Relaxed structures: CoNiCuAl2

In CoNiCuAl2, every Al atom was replaced by Ga or Sn. Each began in the structure of CoNiCuAl2, and the atoms and the lattice relaxed within its symmetry.

CoNiCuAl2 (P3m1), relaxed in AM05 (VASP):
{"group": "P3m1", "cell": {"a": 3.919, "c": 4.843}, "sites": [["Al", "1a", 0, 0, 0.1707], ["Al", "1c", "2/3", "1/3", 0.5733], ["Co", "1b", "1/3", "2/3", 0.3425], ["Cu", "1b", "1/3", "2/3", 0.8412], ["Ni", "1c", "2/3", "1/3", 0.0723]]}

CoNiCuAl2 (P3m1), relaxed in OFR2 (VASP):
{"group": "P3m1", "cell": {"a": 3.916, "c": 4.84}, "sites": [["Al", "1a", 0, 0, 0.1739], ["Al", "1c", "2/3", "1/3", 0.5719], ["Co", "1b", "1/3", "2/3", 0.3429], ["Cu", "1b", "1/3", "2/3", 0.8408], ["Ni", "1c", "2/3", "1/3", 0.0705]]}

CoNiCuAl2 (P3m1), relaxed in LAK (VASP):
{"group": "P3m1", "cell": {"a": 3.97, "c": 4.924}, "sites": [["Al", "1a", 0, 0, 0.1855], ["Al", "1c", "2/3", "1/3", 0.5664], ["Co", "1b", "1/3", "2/3", 0.3414], ["Cu", "1b", "1/3", "2/3", 0.8384], ["Ni", "1c", "2/3", "1/3", 0.0683]]}

CoNiCuAl2 (P3m1), relaxed in HSE12s+SOC (our DFT code) (doubtful: this method may have relaxed the cell to another structure than the given one):
{"group": "P3m1", "cell": {"a": 3.995, "c": 4.952}, "sites": [["Al", "1a", 0, 0, 0.0991], ["Al", "1c", "2/3", "1/3", 0.6003], ["Co", "1b", "1/3", "2/3", 0.3511], ["Cu", "1b", "1/3", "2/3", 0.8487], ["Ni", "1c", "2/3", "1/3", 0.1008]]}

CoNiCuAl2 (P3m1), relaxed in LDA (SIESTA):
{"group": "P3m1", "cell": {"a": 3.885, "c": 4.797}, "sites": [["Al", "1a", 0, 0, 0.1699], ["Al", "1c", "2/3", "1/3", 0.574], ["Co", "1b", "1/3", "2/3", 0.3425], ["Cu", "1b", "1/3", "2/3", 0.8408], ["Ni", "1c", "2/3", "1/3", 0.0729]]}

CoNiCuGa2 (P3m1), relaxed in PBEsol (our DFT code):
{"group": "P3m1", "cell": {"a": 3.918, "c": 4.871}, "sites": [["Co", "1b", "1/3", "2/3", 0.342], ["Cu", "1b", "1/3", "2/3", 0.8386], ["Ga", "1a", 0, 0, 0.1677], ["Ga", "1c", "2/3", "1/3", 0.5778], ["Ni", "1c", "2/3", "1/3", 0.0738]]}

CoNiCuGa2 (P3m1), relaxed in AM05 (VASP):
{"group": "P3m1", "cell": {"a": 3.916, "c": 4.868}, "sites": [["Co", "1b", "1/3", "2/3", 0.3422], ["Cu", "1b", "1/3", "2/3", 0.8393], ["Ga", "1a", 0, 0, 0.1694], ["Ga", "1c", "2/3", "1/3", 0.5763], ["Ni", "1c", "2/3", "1/3", 0.0727]]}

CoNiCuGa2 (P3m1), relaxed in OFR2 (VASP):
{"group": "P3m1", "cell": {"a": 3.911, "c": 4.862}, "sites": [["Co", "1b", "1/3", "2/3", 0.3424], ["Cu", "1b", "1/3", "2/3", 0.838], ["Ga", "1a", 0, 0, 0.1695], ["Ga", "1c", "2/3", "1/3", 0.5771], ["Ni", "1c", "2/3", "1/3", 0.073]]}

CoNiCuGa2 (P3m1), relaxed in LAK (VASP):
{"group": "P3m1", "cell": {"a": 3.996, "c": 4.972}, "sites": [["Co", "1b", "1/3", "2/3", 0.3416], ["Cu", "1b", "1/3", "2/3", 0.838], ["Ga", "1a", 0, 0, 0.1764], ["Ga", "1c", "2/3", "1/3", 0.5726], ["Ni", "1c", "2/3", "1/3", 0.0713]]}

CoNiCuGa2 (P3m1), relaxed in HSE06 (our DFT code):
{"group": "P3m1", "cell": {"a": 3.937, "c": 4.903}, "sites": [["Co", "1b", "1/3", "2/3", 0.3443], ["Cu", "1b", "1/3", "2/3", 0.8411], ["Ga", "1a", 0, 0, 0.1797], ["Ga", "1c", "2/3", "1/3", 0.5669], ["Ni", "1c", "2/3", "1/3", 0.0681]]}

CoNiCuGa2 (P3m1), relaxed in LDA (SIESTA):
{"group": "P3m1", "cell": {"a": 3.889, "c": 4.825}, "sites": [["Co", "1b", "1/3", "2/3", 0.3424], ["Cu", "1b", "1/3", "2/3", 0.839], ["Ga", "1a", 0, 0, 0.1693], ["Ga", "1c", "2/3", "1/3", 0.5771], ["Ni", "1c", "2/3", "1/3", 0.0723]]}

CoNiCuSn2 (P3m1), relaxed in PBEsol (our DFT code):
{"group": "P3m1", "cell": {"a": 4.16, "c": 5.122}, "sites": [["Co", "1b", "1/3", "2/3", 0.3424], ["Cu", "1b", "1/3", "2/3", 0.8442], ["Ni", "1c", "2/3", "1/3", 0.0748], ["Sn", "1a", 0, 0, 0.1542], ["Sn", "1c", "2/3", "1/3", 0.5845]]}

CoNiCuSn2 (P3m1), relaxed in AM05 (VASP):
{"group": "P3m1", "cell": {"a": 4.156, "c": 5.119}, "sites": [["Co", "1b", "1/3", "2/3", 0.3421], ["Cu", "1b", "1/3", "2/3", 0.8445], ["Ni", "1c", "2/3", "1/3", 0.0747], ["Sn", "1a", 0, 0, 0.1548], ["Sn", "1c", "2/3", "1/3", 0.584]]}

CoNiCuSn2 (P3m1), relaxed in OFR2 (VASP):
{"group": "P3m1", "cell": {"a": 4.161, "c": 5.128}, "sites": [["Co", "1b", "1/3", "2/3", 0.3432], ["Cu", "1b", "1/3", "2/3", 0.844], ["Ni", "1c", "2/3", "1/3", 0.0733], ["Sn", "1a", 0, 0, 0.1557], ["Sn", "1c", "2/3", "1/3", 0.5838]]}

CoNiCuSn2 (P3m1), relaxed in LAK (VASP):
{"group": "P3m1", "cell": {"a": 4.246, "c": 5.238}, "sites": [["Co", "1b", "1/3", "2/3", 0.3404], ["Cu", "1b", "1/3", "2/3", 0.8424], ["Ni", "1c", "2/3", "1/3", 0.0745], ["Sn", "1a", 0, 0, 0.16], ["Sn", "1c", "2/3", "1/3", 0.5827]]}

CoNiCuSn2 (P3m1), relaxed in HSE06 (our DFT code):
{"group": "P3m1", "cell": {"a": 4.158, "c": 5.174}, "sites": [["Co", "1b", "1/3", "2/3", 0.3429], ["Cu", "1b", "1/3", "2/3", 0.8439], ["Ni", "1c", "2/3", "1/3", 0.0714], ["Sn", "1a", 0, 0, 0.1618], ["Sn", "1c", "2/3", "1/3", 0.58]]}

CoNiCuSn2 (P3m1), relaxed in LDA (SIESTA):
{"group": "P3m1", "cell": {"a": 4.145, "c": 5.083}, "sites": [["Co", "1b", "1/3", "2/3", 0.3421], ["Cu", "1b", "1/3", "2/3", 0.8444], ["Ni", "1c", "2/3", "1/3", 0.0757], ["Sn", "1a", 0, 0, 0.1525], ["Sn", "1c", "2/3", "1/3", 0.5853]]}

CoNiCuSn2 (P3m1), held on the lattice of CoNiCuAl2, relaxed in r2SCAN (our DFT code):
{"group": "P3m1", "cell": {"a": 3.926, "c": 4.852}, "sites": [["Co", "1b", "1/3", "2/3", 0.3479], ["Cu", "1b", "1/3", "2/3", 0.8446], ["Ni", "1c", "2/3", "1/3", 0.0712], ["Sn", "1a", 0, 0, 0.1527], ["Sn", "1c", "2/3", "1/3", 0.5836]]}

CoNiCuSn2 (P3m1), held on the lattice of CoNiCuAl2, relaxed in PBEsol (our DFT code):
{"group": "P3m1", "cell": {"a": 3.92, "c": 4.842}, "sites": [["Co", "1b", "1/3", "2/3", 0.3479], ["Cu", "1b", "1/3", "2/3", 0.8444], ["Ni", "1c", "2/3", "1/3", 0.0721], ["Sn", "1a", 0, 0, 0.1514], ["Sn", "1c", "2/3", "1/3", 0.5843]]}

CoNiCuSn2 (P3m1), held on the lattice of CoNiCuAl2, relaxed in AM05 (VASP):
{"group": "P3m1", "cell": {"a": 3.919, "c": 4.843}, "sites": [["Co", "1b", "1/3", "2/3", 0.3476], ["Cu", "1b", "1/3", "2/3", 0.8446], ["Ni", "1c", "2/3", "1/3", 0.0721], ["Sn", "1a", 0, 0, 0.1517], ["Sn", "1c", "2/3", "1/3", 0.5841]]}

CoNiCuSn2 (P3m1), held on the lattice of CoNiCuAl2, relaxed in OFR2 (VASP):
{"group": "P3m1", "cell": {"a": 3.916, "c": 4.84}, "sites": [["Co", "1b", "1/3", "2/3", 0.3484], ["Cu", "1b", "1/3", "2/3", 0.8445], ["Ni", "1c", "2/3", "1/3", 0.071], ["Sn", "1a", 0, 0, 0.1524], ["Sn", "1c", "2/3", "1/3", 0.5837]]}

CoNiCuSn2 (P3m1), held on the lattice of CoNiCuAl2, relaxed in LAK (VASP):
{"group": "P3m1", "cell": {"a": 3.97, "c": 4.924}, "sites": [["Co", "1b", "1/3", "2/3", 0.3467], ["Cu", "1b", "1/3", "2/3", 0.844], ["Ni", "1c", "2/3", "1/3", 0.0712], ["Sn", "1a", 0, 0, 0.1545], ["Sn", "1c", "2/3", "1/3", 0.5836]]}

CoNiCuSn2 (P3m1), held on the lattice of CoNiCuAl2, relaxed in HSE06 (our DFT code):
{"group": "P3m1", "cell": {"a": 3.918, "c": 4.876}, "sites": [["Co", "1b", "1/3", "2/3", 0.3476], ["Cu", "1b", "1/3", "2/3", 0.8441], ["Ni", "1c", "2/3", "1/3", 0.0694], ["Sn", "1a", 0, 0, 0.157], ["Sn", "1c", "2/3", "1/3", 0.5818]]}

CoNiCuSn2 (P3m1), held on the lattice of CoNiCuAl2, relaxed in HSE12s+SOC (our DFT code) (doubtful: the cells may differ in a second way, such as a distortion that only some of them made, so their differences needn't come from the stated change):
{"group": "P3m1", "cell": {"a": 3.996, "c": 4.951}, "sites": [["Co", "1b", "1/3", "2/3", 0.3472], ["Cu", "1b", "1/3", "2/3", 0.8448], ["Ni", "1c", "2/3", "1/3", 0.0688], ["Sn", "1a", 0, 0, 0.1595], ["Sn", "1c", "2/3", "1/3", 0.5797]]}

CoNiCuSn2 (P3m1), held on the lattice of CoNiCuAl2, relaxed in LDA (SIESTA):
{"group": "P3m1", "cell": {"a": 3.885, "c": 4.797}, "sites": [["Co", "1b", "1/3", "2/3", 0.3481], ["Cu", "1b", "1/3", "2/3", 0.8445], ["Ni", "1c", "2/3", "1/3", 0.0716], ["Sn", "1a", 0, 0, 0.1516], ["Sn", "1c", "2/3", "1/3", 0.5841]]}
